Crystal record: WVAs2Cl2 (P-6m2)

This crystal was built from WMoP2Cl2 (P-6m2; itself made from MoS2 by substitution) by replacing P by As, then replacing Mo by V.

How was it computed?
We optimised the atoms and lattice with plane-wave PBE+D3(BJ) in GPAW, keeping the symmetry.

Computing times, on virtual CPUs of a shared server
Method | k-points | One run
PBE+D3(BJ) (GPAW) | 14×14×3 | 3.1 min on 2 CPUs
r2SCAN+rVV10 (VASP) | 14×14×3 | not given
One run is the wall time to compute the 6-atom cell from scratch, at fixed geometry with those k-points, plus any analysis of its bands, orbitals and charges, which differs between methods.

A machine-learned potential finds that this structure, once disturbed, distorts and gains at least 130 meV per atom. The density of states is a broadened average over interpolated bands, and can be 20% or more from the value at the Fermi level itself.

Where are the atoms?
The crystal is hexagonal (P-6m2). Its primitive cell in POSCAR format:
WVAs2Cl2
1.0
2.9696 0 0
-1.4848 2.5718 0
0 0 13.6366
As Cl V W
2 2 1 1
Direct
0.6667 0.3333 0.3598
0.6667 0.3333 0.6402
0.3333 0.6667 0.136
0.3333 0.6667 0.864
0.3333 0.6667 0.5
0.6667 0.3333 0

What does the calculation predict?
Method | Formation energy (eV/atom) | Volume per atom (Å³) | Density of states at E_F (states/eV per atom)
PBE+D3(BJ) | −0.079 | 17.36 | 0.61

It has no band gap in PBE+D3(BJ), and the states at the Fermi level are mainly V d and W d.